Computed properties of Cs2CrBr6 (Fm-3m)

Cs2CrBr6 was built from Cs2MoBr6 (I4/mmm) by replacing Mo by Cr.

The geometry is from r2SCAN (VASP, 500 eV cutoff) under symmetry constraints. Single-point runs followed with SCAN+rVV10 (VASP). Values from PBEsol (VASP) and the machine-learned potential PET-OMat-S follow a separate relaxation.

Computing times, on virtual CPUs of a shared AMD EPYC server
Method | k-points | One run
r2SCAN (VASP) | 6×6×6 | not given
r2SCAN (GPAW) | 6×6×6 | 9.4 min on 8 CPUs
PBEsol (VASP) | 6×6×6 | not given
SCAN+rVV10 (VASP) | 6×6×6 | not given
revTPSS (VASP) | 6×6×6 | not given
PET-OMat-S | n/a | under 1 s on 1 CPU
PBEsol+DMFT (w2dynamics) | 6×6×6 | not given
One run is the wall time to compute the 9-atom cell from scratch, at fixed geometry with those k-points, plus any analysis of its bands, orbitals and charges, which differs between methods. DMFT's k-points and times are for primitive cells, which can have fewer atoms, and one run covers its bands and all the iterations of its loop.

r2SCAN tends to overstate a metal's moments. r2SCAN often misses the gap of magnetic compounds like this one. The formation energy's elemental references include the Br2 molecule. SCAN+rVV10 is the meta-GGA SCAN with nonlocal correlation for dispersion forces. The density of states is a broadened average over interpolated bands, and can be 20% or more from the value at the Fermi level itself. The spins were started parallel, and another order may lie lower. A review of the runs doubts the spin moment per atom from PBEsol (VASP), as the smearing may have much effect on the result.

The crystal is cubic, Fm-3m (No. 225), with a = 10.731 Å. Its sites are Br 24e (0, 0, 0.2331); Cr 4a (0, 0, 0); Cs 8c (1/4, 1/4, 1/4).

Property | r2SCAN | PBEsol | PET-OMat-S | SCAN+rVV10
Formation energy (eV/atom) | −1.510 | −1.314 | −1.329 | n/a
Spin moment per atom (μB) | 0.27 | 0.23 | n/a | 0.41
Volume per atom (Å³) | 34.33 | 32.18 | 36.64 | n/a
Bulk modulus (GPa) | n/a | n/a | 8 | n/a
Density of states at E_F (states/eV per atom) | 1.62 | 1.19 | n/a | 1.44

It has no band gap in r2SCAN, and the states at the Fermi level are mainly Br p and Cr d. The hybrid HSE06 in the program VASP has no result, as it failed a test of convergence. Dynamical mean-field theory (PBEsol+DMFT in w2dynamics; U = 5.7 eV and J = 0.7 eV on Cr d; a static U of 3 eV on Br p) describes the paramagnet at 600 K. Such results depend on U and J, and some true Mott insulators stay metals. The paramagnet is a metal whose quasiparticles are damped, so its mass enhancement is rough. It has a mass enhancement of 1.2 and unscreened d moments of up to 3.2 μB.

At 0 K, PET-OMat-S finds no imaginary vibration in a supercell of 72 atoms.